Relaxed structures: Rb2NiBr5

Films of Rb2NiBr5 with (100) faces were cut to different thicknesses. Each has the bulk's composition, and bare surfaces. Indices refer to the conventional cell of the ordered crystal (I4mm). The in-plane lattice was held at the bulk's, and all atoms relaxed.

Rb2NiBr5 (I4mm), spin-polarized, relaxed in HSE06:
{"group": "I4mm", "cell": {"a": 7.614, "c": 9.879}, "sites": [["Br", "2a", 0, 0, 0.0294], ["Br", "8c", 0.2188, 0.2188, 0.7466], ["Ni", "2a", 0, 0, 0.7815], ["Rb", "4b", 0, 0.5, 0.0003]]}

The (100) surface of Rb2NiBr5 (I4mm), 7.4 Å film, spin-polarized, relaxed in HSE06:
16
Lattice="7.6151 0 0 0 9.8853 0 0 0 20.0096" pbc="T T F"
Br 2.148 7.628 6.617
Br 5.467 7.628 6.617
Br 3.808 4.681 7.968
Rb 0 5.103 8.018
Ni 3.808 7.127 8.226
Rb 0 9.595 8.541
Br 2.147 7.302 9.951
Br 5.468 7.302 9.951
Br 1.66 2.359 10.058
Br 5.955 2.359 10.058
Rb 3.808 4.652 11.468
Ni 0 2.185 11.783
Rb 3.808 0.161 11.992
Br 0 9.623 12.042
Br 1.66 2.686 13.393
Br 5.955 2.686 13.393

The (100) surface of Rb2NiBr5 (I4mm), 7.4 Å film, spin-polarized, relaxed in PBEsol:
16
Lattice="7.4292 0 0 0 9.4381 0 0 0 20.0096" pbc="T T F"
Br 2.076 7.198 6.643
Br 5.353 7.198 6.643
Br 3.715 4.401 8.091
Rb 0 4.866 8.136
Ni 3.715 6.821 8.262
Rb 0 9.236 8.439
Br 2.076 7.048 9.952
Br 5.353 7.048 9.952
Br 1.638 2.329 10.057
Br 5.791 2.329 10.057
Rb 3.715 4.517 11.57
Ni 0 2.102 11.748
Rb 3.715 0.147 11.874
Br 0 9.12 11.918
Br 1.638 2.479 13.367
Br 5.791 2.479 13.367

The (100) surface of Rb2NiBr5 (I4mm), 7.4 Å film, spin-polarized, relaxed in r2SCAN:
16
Lattice="7.535 0 0 0 9.6909 0 0 0 20.0096" pbc="T T F"
Br 2.105 7.438 6.6
Br 5.43 7.438 6.6
Br 3.768 4.551 8.009
Rb 0 4.984 8.07
Ni 3.768 6.995 8.219
Rb 0 9.456 8.474
Br 2.107 7.198 9.943
Br 5.428 7.198 9.943
Br 1.66 2.353 10.066
Br 5.875 2.353 10.066
Rb 3.768 4.61 11.536
Ni 0 2.149 11.79
Rb 3.768 0.138 11.94
Br 0 9.396 12.001
Br 1.662 2.593 13.409
Br 5.873 2.593 13.409

The (100) surface of Rb2NiBr5 (I4mm), 11.1 Å film, spin-polarized, relaxed in HSE06:
24
Lattice="7.6151 0 0 0 9.8853 0 0 0 23.7242" pbc="T T F"
Br 2.143 7.578 6.486
Br 5.472 7.578 6.486
Br 3.808 4.642 7.959
Rb 0 5.117 7.996
Ni 3.808 7.102 8.099
Rb 0 9.664 8.404
Br 2.146 7.319 9.808
Br 5.469 7.319 9.808
Br 1.663 2.533 10.176
Br 5.952 2.533 10.176
Ni 0 2.198 11.862
Rb 3.808 4.878 11.862
Br 0 9.633 11.862
Rb 3.808 9.844 11.862
Br 1.663 2.533 13.548
Br 5.952 2.533 13.548
Br 2.146 7.319 13.916
Br 5.469 7.319 13.916
Rb 0 9.664 15.32
Ni 3.808 7.102 15.626
Rb 0 5.117 15.728
Br 3.808 4.642 15.765
Br 2.143 7.578 17.238
Br 5.472 7.578 17.238

The (100) surface of Rb2NiBr5 (I4mm), 11.1 Å film, spin-polarized, relaxed in PBEsol:
24
Lattice="7.4292 0 0 0 9.4381 0 0 0 23.7242" pbc="T T F"
Br 2.072 7.17 6.584
Br 5.358 7.17 6.584
Br 3.715 4.375 8.129
Rb 0 4.867 8.148
Ni 3.715 6.803 8.199
Rb 0 9.276 8.407
Br 2.076 7.043 9.879
Br 5.353 7.043 9.879
Br 1.644 2.423 10.199
Br 5.785 2.423 10.199
Rb 3.715 0.019 11.862
Ni 0 2.11 11.862
Rb 3.715 4.688 11.862
Br 0 9.136 11.862
Br 1.644 2.423 13.525
Br 5.785 2.423 13.525
Br 2.076 7.043 13.845
Br 5.353 7.043 13.845
Rb 0 9.276 15.317
Ni 3.715 6.803 15.525
Br 3.715 4.375 15.595
Rb 0 4.867 15.577
Br 2.072 7.17 17.14
Br 5.358 7.17 17.14

The (100) surface of Rb2NiBr5 (I4mm), 11.1 Å film, spin-polarized, relaxed in r2SCAN:
24
Lattice="7.535 0 0 0 9.6909 0 0 0 23.7242" pbc="T T F"
Br 2.101 7.407 6.511
Br 5.434 7.407 6.511
Br 3.768 4.52 7.997
Rb 0 4.99 8.051
Ni 3.768 6.972 8.128
Rb 0 9.511 8.396
Br 2.108 7.191 9.839
Br 5.428 7.191 9.839
Br 1.667 2.49 10.177
Br 5.868 2.49 10.177
Ni 0 2.165 11.862
Rb 3.768 4.796 11.862
Br 0 9.417 11.862
Rb 3.768 9.676 11.862
Br 1.667 2.49 13.548
Br 5.868 2.49 13.548
Br 2.108 7.191 13.885
Br 5.428 7.191 13.885
Rb 0 9.511 15.328
Ni 3.768 6.972 15.596
Br 3.768 4.52 15.727
Rb 0 4.99 15.673
Br 2.101 7.407 17.213
Br 5.434 7.407 17.213

The (100) surface of Rb2NiBr5 (I4mm), 14.9 Å film, spin-polarized, relaxed in HSE06:
32
Lattice="7.6151 0 0 0 9.8853 0 0 0 27.4388" pbc="T T F"
Br 2.145 7.579 6.468
Br 5.47 7.579 6.468
Br 3.808 4.647 7.929
Rb 0 5.108 7.948
Ni 3.808 7.102 8.082
Rb 0 9.644 8.386
Br 2.144 7.315 9.793
Br 5.471 7.315 9.793
Br 1.664 2.485 10.059
Br 5.951 2.485 10.059
Ni 0 2.183 11.744
Rb 3.808 4.909 11.792
Rb 3.808 9.871 11.847
Br 0 9.619 11.867
Br 1.664 2.56 13.406
Br 5.951 2.56 13.406
Br 2.144 7.502 14.033
Br 5.471 7.502 14.033
Br 3.808 4.677 15.571
Rb 0 4.928 15.592
Rb 0 9.851 15.647
Ni 3.808 7.126 15.695
Br 2.144 7.428 17.38
Br 5.471 7.428 17.38
Br 1.663 2.372 17.646
Br 5.952 2.372 17.646
Rb 3.808 4.701 19.053
Ni 0 2.159 19.356
Rb 3.808 0.165 19.49
Br 0 9.59 19.509
Br 1.663 2.637 20.97
Br 5.952 2.637 20.97

The (100) surface of Rb2NiBr5 (I4mm), 14.9 Å film, spin-polarized, relaxed in PBEsol:
32
Lattice="7.4292 0 0 0 9.4381 0 0 0 27.4388" pbc="T T F"
Br 2.073 7.167 6.595
Br 5.356 7.167 6.595
Br 3.715 4.378 8.139
Rb 0 4.864 8.148
Ni 3.715 6.805 8.212
Rb 0 9.267 8.411
Br 2.075 7.047 9.891
Br 5.354 7.047 9.891
Br 1.647 2.4 10.153
Br 5.782 2.4 10.153
Ni 0 2.093 11.81
Rb 3.715 0.019 11.884
Rb 3.715 4.717 11.865
Br 0 9.118 11.893
Br 1.644 2.416 13.462
Br 5.785 2.416 13.462
Br 2.071 7.135 13.977
Br 5.359 7.135 13.977
Br 3.715 4.399 15.546
Rb 0 4.738 15.555
Ni 3.715 6.812 15.629
Rb 0 9.436 15.573
Br 2.068 7.119 17.286
Br 5.361 7.119 17.286
Br 1.64 2.327 17.548
Br 5.79 2.327 17.548
Rb 3.715 4.548 19.028
Ni 0 2.085 19.227
Rb 3.715 0.145 19.291
Br 0 9.097 19.3
Br 1.642 2.447 20.844
Br 5.788 2.447 20.844

The (100) surface of Rb2NiBr5 (I4mm), 14.9 Å film, spin-polarized, relaxed in r2SCAN:
32
Lattice="7.535 0 0 0 9.6909 0 0 0 27.4388" pbc="T T F"
Br 2.103 7.409 6.502
Br 5.432 7.409 6.502
Br 3.768 4.522 7.978
Rb 0 4.987 8.022
Ni 3.768 6.972 8.12
Rb 0 9.498 8.383
Br 2.106 7.187 9.832
Br 5.429 7.187 9.832
Br 1.669 2.466 10.106
Br 5.866 2.466 10.106
Ni 0 2.147 11.786
Rb 3.768 4.828 11.846
Rb 3.768 9.689 11.849
Br 0 9.401 11.867
Br 1.666 2.483 13.457
Br 5.869 2.483 13.457
Br 2.101 7.328 13.982
Br 5.434 7.328 13.982
Br 3.768 4.555 15.572
Rb 0 4.844 15.589
Rb 0 9.673 15.593
Ni 3.768 6.993 15.653
Br 2.099 7.311 17.333
Br 5.436 7.311 17.333
Br 1.661 2.342 17.607
Br 5.874 2.342 17.607
Rb 3.768 4.653 19.056
Ni 0 2.126 19.319
Rb 3.768 0.141 19.417
Br 0 9.367 19.461
Br 1.665 2.563 20.937
Br 5.87 2.563 20.937

The (100) surface of Rb2NiBr5 (I4mm), 18.6 Å film, spin-polarized, relaxed in HSE06:
40
Lattice="7.6151 0 0 0 9.8853 0 0 0 31.1535" pbc="T T F"
Br 2.144 7.583 6.415
Br 5.471 7.583 6.415
Br 3.808 4.646 7.876
Rb 0 5.11 7.898
Ni 3.808 7.102 8.028
Rb 0 9.648 8.342
Br 2.144 7.313 9.738
Br 5.471 7.313 9.738
Br 1.664 2.491 10.033
Br 5.951 2.491 10.033
Ni 0 2.185 11.719
Rb 3.808 4.901 11.747
Br 0 9.621 11.826
Rb 3.808 9.864 11.787
Br 1.665 2.554 13.385
Br 5.95 2.554 13.385
Br 2.142 7.443 13.914
Br 5.473 7.443 13.914
Rb 0 0.019 15.577
Br 3.808 4.645 15.577
Rb 0 4.952 15.577
Ni 3.808 7.097 15.577
Br 2.142 7.443 17.239
Br 5.473 7.443 17.239
Br 1.665 2.554 17.769
Br 5.95 2.554 17.769
Br 0 9.621 19.327
Ni 0 2.185 19.434
Rb 3.808 4.901 19.406
Rb 3.808 9.864 19.367
Br 1.664 2.491 21.12
Br 5.951 2.491 21.12
Br 2.144 7.313 21.415
Br 5.471 7.313 21.415
Rb 0 9.648 22.811
Ni 3.808 7.102 23.126
Br 3.808 4.646 23.277
Rb 0 5.11 23.255
Br 2.144 7.583 24.738
Br 5.471 7.583 24.738

The (100) surface of Rb2NiBr5 (I4mm), 18.6 Å film, spin-polarized, relaxed in PBEsol:
40
Lattice="7.4292 0 0 0 9.4381 0 0 0 31.1535" pbc="T T F"
Br 2.072 7.165 6.59
Br 5.357 7.165 6.59
Br 3.715 4.378 8.136
Rb 0 4.864 8.149
Ni 3.715 6.804 8.207
Rb 0 9.268 8.41
Br 2.075 7.047 9.886
Br 5.354 7.047 9.886
Br 1.646 2.402 10.161
Br 5.783 2.402 10.161
Ni 0 2.096 11.82
Rb 3.715 0.017 11.879
Rb 3.715 4.711 11.86
Br 0 9.122 11.895
Br 1.645 2.419 13.472
Br 5.784 2.419 13.472
Br 2.067 7.107 13.931
Br 5.362 7.107 13.931
Rb 0 0.03 15.577
Br 3.715 4.375 15.577
Rb 0 4.737 15.577
Ni 3.715 6.791 15.577
Br 2.067 7.107 17.222
Br 5.362 7.107 17.222
Br 1.645 2.419 17.681
Br 5.784 2.419 17.681
Rb 3.715 0.017 19.275
Ni 0 2.096 19.334
Rb 3.715 4.711 19.294
Br 0 9.122 19.258
Br 1.646 2.402 20.992
Br 5.783 2.402 20.992
Br 2.075 7.047 21.267
Br 5.354 7.047 21.267
Rb 0 9.268 22.743
Ni 3.715 6.804 22.947
Br 3.715 4.378 23.017
Rb 0 4.864 23.005
Br 2.072 7.165 24.563
Br 5.357 7.165 24.563

The (100) surface of Rb2NiBr5 (I4mm), 18.6 Å film, spin-polarized, relaxed in r2SCAN:
40
Lattice="7.535 0 0 0 9.6909 0 0 0 31.1535" pbc="T T F"
Br 2.102 7.408 6.47
Br 5.433 7.408 6.47
Br 3.768 4.521 7.95
Rb 0 4.986 7.994
Ni 3.768 6.971 8.088
Rb 0 9.498 8.358
Br 2.106 7.187 9.799
Br 5.429 7.187 9.799
Br 1.668 2.467 10.087
Br 5.867 2.467 10.087
Ni 0 2.149 11.769
Rb 3.768 4.82 11.811
Br 0 9.404 11.844
Rb 3.768 9.688 11.817
Br 1.667 2.485 13.441
Br 5.868 2.485 13.441
Br 2.1 7.297 13.911
Br 5.435 7.297 13.911
Rb 0 0.025 15.577
Br 3.768 4.528 15.577
Rb 0 4.856 15.577
Ni 3.768 6.968 15.577
Br 2.1 7.297 17.242
Br 5.435 7.297 17.242
Br 1.667 2.485 17.712
Br 5.868 2.485 17.712
Rb 3.768 4.82 19.342
Br 0 9.404 19.309
Rb 3.768 9.688 19.337
Ni 0 2.149 19.384
Br 1.668 2.467 21.066
Br 5.867 2.467 21.066
Br 2.106 7.187 21.354
Br 5.429 7.187 21.354
Rb 0 9.498 22.796
Ni 3.768 6.971 23.065
Br 3.768 4.521 23.203
Rb 0 4.986 23.159
Br 2.102 7.408 24.683
Br 5.433 7.408 24.683
